Relaxed structures: Pb7S4Se3

The S and Se atoms of Pb7S4Se3 were arranged in different patterns on the sites that they share. All patterns used one cell of 14 atoms with 7 of these sites, and the atoms and the lattice relaxed.

Pb7S4Se3 (R-3m), R-3m order with 29% unlike pairs, relaxed in PBE (Quantum ESPRESSO):
{"group": "R-3m", "cell": {"a": 4.307, "c": 73.874}, "sites": [["Pb", "3a", 0, 0, 0], ["Pb", "6c", 0, 0, 0.1418], ["Pb", "6c", 0, 0, 0.2837], ["Pb", "6c", 0, 0, 0.4291], ["S", "6c", 0, 0, 0.0726], ["S", "6c", 0, 0, 0.2145], ["Se", "3b", 0, 0, 0.5], ["Se", "6c", 0, 0, 0.3581]]}

Pb7S4Se3 (R-3m), R-3m order with 43% unlike pairs, relaxed in PBE (Quantum ESPRESSO):
{"group": "R-3m", "cell": {"a": 4.307, "c": 73.875}, "sites": [["Pb", "3a", 0, 0, 0], ["Pb", "6c", 0, 0, 0.1418], ["Pb", "6c", 0, 0, 0.2872], ["Pb", "6c", 0, 0, 0.4291], ["S", "6c", 0, 0, 0.2145], ["S", "6c", 0, 0, 0.3564], ["Se", "3b", 0, 0, 0.5], ["Se", "6c", 0, 0, 0.071]]}

Pb7S4Se3 (R-3m), R-3m order with 14% unlike pairs, relaxed in PBE (Quantum ESPRESSO):
{"group": "R-3m", "cell": {"a": 4.307, "c": 73.882}, "sites": [["Pb", "3b", 0, 0, 0.5], ["Pb", "6c", 0, 0, 0.0744], ["Pb", "6c", 0, 0, 0.2128], ["Pb", "6c", 0, 0, 0.3581], ["S", "6c", 0, 0, 0.1436], ["S", "6c", 0, 0, 0.4307], ["Se", "3a", 0, 0, 0], ["Se", "6c", 0, 0, 0.2838]]}
